Crystal record: AgCuS2 (P21/c)

The starting structure is that of AgO (P2_1/c), with half of the Ag replaced by Cu and O replaced by S in one ordered arrangement.

Method
PBE: plane-wave DFT (VASP), gave the structure
PET-OMat-S: machine-learned potential, relaxed for itself

Computing times, on virtual CPUs of a shared server
Method | k-points | One run
PBE (VASP) | 7×8×6 | 3.6 min on 2 CPUs
PET-OMat-S | n/a | under 1 s on 1 CPU
One run is the wall time to compute the 8-atom cell from scratch, at fixed geometry with those k-points, plus any analysis of its bands, orbitals and charges, which differs between methods.

The density of states is a broadened average over interpolated bands, and can be 20% or more from the value at the Fermi level itself. The formation energy's elemental references include the S8 molecule.

Structure
The crystal is monoclinic (P21/c). Its primitive cell in POSCAR format:
AgCuS2
1.0
5.599 0 0.1571
0 4.7299 0
-1.4468 0 5.9144
S Cu Ag
4 2 2
Direct
0.7211 0.1872 0.2448
0.2789 0.6872 0.2552
0.2789 0.8128 0.7552
0.7211 0.3128 0.7448
0.5 0.5 0
0.5 0 0.5
0 0.5 0.5
0 0 0

Properties
Method | Formation energy (eV/atom) | Volume per atom (Å³) | Bulk modulus (GPa) | Density of states at E_F (states/eV per atom)
PBE | −0.056 | 19.71 | n/a | 0.39
PET-OMat-S | −0.060 | 18.76 | 40 | n/a

It has no band gap in PBE, and the states at the Fermi level are mainly S p and Cu d.

Stability
At 0 K, PET-OMat-S finds no imaginary vibration in a supercell of 64 atoms.